Pb3SnTi2O9 (Pmm2)

Pb3SnTi2O9 was built from Pb3ZrTi2O9 (Pmm2; itself made from PbTiO3 by substitution) by replacing Zr by Sn.

Method
We optimised the atoms and lattice with plane-wave PBE in VASP, keeping the symmetry. We then ran the hybrid HSE03 (VASP) on the result. For comparison we relaxed it with the machine-learned potential SevenNet-l3i5.

Computing times, on virtual CPUs of a shared server
Method | k-points | One run
PBE (VASP) | 6×2×5 | 4 min on 2 CPUs
revTPSS (VASP) | 6×2×5 | 6.6 min on 2 CPUs
HSE03 (VASP) | 3×1×3 | 4.9 min on 2 CPUs
SevenNet-l3i5 | n/a | 1.1 s on 1 CPU
One run is the wall time to compute the 15-atom cell from scratch, at fixed geometry with those k-points, plus any analysis of its bands, orbitals and charges, which differs between methods.

The HSE03 k-mesh misses a band edge, which was reached by a step of 0.65 eV along the PBE bands. Spin-orbit coupling is left out of the properties listed below, though the crystal holds Pb.

Structure
{"space_group": "Pmm2 (No. 25)", "abc_angstrom": [3.866, 11.592, 4.892], "angles": [90, 90, 90], "sites": [["O", "1c", 0.5, 0, 0.5189], ["O", "2g", 0, 0.1643, 0.5141], ["O", "2h", 0.5, 0.1643, 0.0471], ["O", "2h", 0.5, 0.3287, 0.5186], ["O", "1b", 0, 0.5, 0.5324], ["O", "1d", 0.5, 0.5, 0.9899], ["Ti", "2h", 0.5, 0.1638, 0.4028], ["Sn", "1d", 0.5, 0.5, 0.3919], ["Pb", "1a", 0, 0, 0.838], ["Pb", "2g", 0, 0.3314, 0.8465]]}

Stability
At 0 K, SevenNet-l3i5 finds no imaginary vibration in a supercell of 60 atoms.

Properties
Band gap (eV): PBE gives 1.86, HSE03 gives 2.86
Formation energy (eV/atom): PBE gives −2.016, SevenNet-l3i5 gives −2.006
Volume per atom (Å³): PBE gives 14.61, SevenNet-l3i5 gives 14.68
Bulk modulus (GPa): SevenNet-l3i5 gives 61

In PBE the gap is nearly direct; the valence edge is mainly O p and Pb s; the conduction edge is mainly Sn s, O p and Ti d.